Magnetic moments of Co2TiO4 (Imma)

The starting structure is Materials Project mp-36765.

Method
VASP relaxed the atoms and the lattice in PBE+U, with PBE PAW potentials (O, Ti_pv, Co), a 520 eV cutoff, Gaussian smearing of 0.05 eV, U = 3.32 eV on Co d and 5×5×5 k-points along the computed cell's own vectors. r2SCAN was run once at that geometry, with no U, from the same starting spins. The spins are collinear and spin–orbit coupling is left out, so no moment has an orbital part. An atom's moment is the part within a sphere round it, so the atoms' moments needn't add up to the cell's. In a test, such moments on V to Ni lay typically 0.2 to 0.4 μB from measured ordered moments. In a test, a search of spin orders like the one below ended with antiparallel spins for three in four known antiferromagnets, and with parallel ones for seven in eight ferromagnets.

Computing times, on virtual CPUs of a shared server
Method | k-points | Work | Runs | Total CPU time
PBE+U (VASP) | 5×5×5 | 1 cell of 14 atoms, relaxed | 7 | 86 min
r2SCAN (VASP) | 5×5×5 | 1 cell of 14 atoms, fixed geometry | 1 | 27 min
A total includes any relaxation, mostly from another method's geometry, and further runs for band edges, spin states, other properties or references, whose cells and meshes can differ.

The PBE+U formation energy is against the pure elements, each relaxed by the same method but with no U on Co. It includes the fitted corrections of Wang et al. (2021) that the Materials Project uses: −0.687 eV for each O and −1.638 eV for each Co. In a test on known compounds, such values lay typically 0.05 eV per atom from measured enthalpies, and over 0.18 in one case of ten. It doesn't show whether the crystal is stable against other compounds.

Structure
The crystal is orthorhombic, Imma (No. 74), with a = 5.955 Å, b = 6.013 Å, c = 8.615 Å. These and the sites are of the conventional cell, and the computed one has 14 atoms.

Element | Site | Position | Spin moment in PBE+U (μB) | Spin moment in r2SCAN (μB)
O | 8i | 0.2763, 1/4, 0.0011 | −0.01 | 0.00
O | 8h | 0, 0.0124, 0.7279 | −0.03 | −0.04
Ti | 4b | 0, 0, 1/2 | 0.03 | 0.04
Co | 4e | 0, 1/4, 0.1365 | 2.67 | 2.60
Co | 4d | 1/4, 1/4, 3/4 | −2.68 | −2.62

Results
Property | Method and value
Net spin moment of the 14-atom cell | PBE+U gives 0.00 μB, r2SCAN gives 0.00 μB
Formation energy | PBE+U gives −2.254 eV/atom
Volume | PBE+U gives 11.02 Å³ per atom

In PBE+U the state given has antiparallel spins that cancel, and a gap at the computed k-points. Its spins started with sizes of 4 μB on Co. The crystal was first relaxed from a start with parallel spins, and two other patterns of signs were then tried at that geometry. The lower lay 24 meV per atom of Co below the first state, so it was relaxed in its turn and is the one given. The first had parallel spins, with a net moment of 12.00 μB for this cell. An order that wasn't tried may lie lower. The relaxation kept the symmetry of the atoms and their starting spins. Any distortions of under 0.02 Å were then averaged out.

Experiment
The measured ordered moment of Co is 2.11 μB at 2 K (Thota et al., 2017; on samples of about this composition whose sites are disordered; it includes the orbital moment), while PBE+U gives 2.67 μB.